Relaxed structures: BaSnO3

In BaSnO3, every Sn atom was replaced by Ti, V or Ta. Each began in the structure of BaSnO3, and the atoms and the lattice relaxed within its symmetry.

BaTiO3 (Pm-3m), unstable to distortion according to a learned potential, relaxed in PBEsol (GPAW):
{"group": "Pm-3m", "cell": {"a": 3.982}, "sites": [["Ba", "1b", 0.5, 0.5, 0.5], ["O", "3d", 0, 0, 0.5], ["Ti", "1a", 0, 0, 0]]}

BaVO3 (Pm-3m), spin-polarized, unstable to distortion according to a learned potential, relaxed in LDA (VASP):
{"group": "Pm-3m", "cell": {"a": 3.866}, "sites": [["Ba", "1b", 0.5, 0.5, 0.5], ["O", "3d", 0, 0, 0.5], ["V", "1a", 0, 0, 0]]}

BaVO3 (Pm-3m), spin-polarized, unstable to distortion according to a learned potential, relaxed in PBE (CP2K):
{"group": "Pm-3m", "cell": {"a": 3.982}, "sites": [["Ba", "1b", 0.5, 0.5, 0.5], ["O", "3d", 0, 0, 0.5], ["V", "1a", 0, 0, 0]]}

BaTiO3 (Pm-3m), held on the lattice of BaSnO3, relaxed in PBEsol (GPAW):
{"group": "Pm-3m", "cell": {"a": 4.123}, "sites": [["Ba", "1b", 0.5, 0.5, 0.5], ["O", "3d", 0, 0, 0.5], ["Ti", "1a", 0, 0, 0]]}

BaTiO3 (Pm-3m), held on the lattice of BaSnO3, relaxed in LDA (VASP):
{"group": "Pm-3m", "cell": {"a": 4.089}, "sites": [["Ba", "1b", 0.5, 0.5, 0.5], ["O", "3d", 0, 0, 0.5], ["Ti", "1a", 0, 0, 0]]}

BaTiO3 (Pm-3m), held on the lattice of BaSnO3, relaxed in PBE (CP2K):
{"group": "Pm-3m", "cell": {"a": 4.223}, "sites": [["Ba", "1b", 0.5, 0.5, 0.5], ["O", "3d", 0, 0, 0.5], ["Ti", "1a", 0, 0, 0]]}
